Tetragonal V2CP from first principles

V2CP was derived from V2CN (P4/mmm; itself made from VN by substitution) by replacing N by P.

Structure relaxed by PBE in the program VASP. Relaxed separately: the machine-learned potential PET-MAD-S 1.6 and PBEsol (Quantum ESPRESSO).

Computing times, on virtual CPUs of a shared server
Method | k-points | One run
PBE (VASP) | 13×13×9 | not given
PBEsol (Quantum ESPRESSO) | 13×13×9 | 2.4 min on 1 CPU
TPSS (Quantum ESPRESSO) | 13×13×9 | 7.7 min on 2 CPUs
PET-MAD-S 1.6 | n/a | under 1 s on 1 CPU
One run is the wall time to compute the 4-atom cell from scratch, at fixed geometry with those k-points, plus any analysis of its bands, orbitals and charges, which differs between methods.

A machine-learned potential finds that this structure, once disturbed, distorts and gains at least 144 meV per atom. The density of states is a broadened average over interpolated bands, and can be 20% or more from the value at the Fermi level itself. The formation energy's elemental references include diamond-cubic C and orthorhombic P. The Fermi velocity is from interpolated bands, which at times puts it 10 to 20% too low.

Property | PBE | PET-MAD-S 1.6 | PBEsol
Formation energy (eV/atom) | −0.143 | −0.241 | n/a
Volume per atom (Å³) | 11.52 | 11.52 | 11.14
Bulk modulus (GPa) | n/a | 220 | n/a
Density of states at E_F (states/eV per atom) | 0.80 | n/a | 0.75
Mean Fermi velocity (10⁵ m/s) | 4.0 | n/a | 4.2

It has no band gap in PBE, and the states at the Fermi level are mainly V d.

A sample of this composition has been made, with a cell that fits P63/mmc (Sinclair et al., 2022).

At 0 K, PET-MAD-S 1.6 finds it unstable, with imaginary vibration at the zone centre (down to 187i cm⁻¹).

The crystal is tetragonal (P4/mmm). Its primitive cell in fractional coordinates:
a, b, c = 3.197, 3.197, 4.508 Å; α, β, γ = 90°, 90°, 90°
C 0.5 0.5 0
P 0 0 0.5
V 0 0 0
V 0.5 0.5 0.5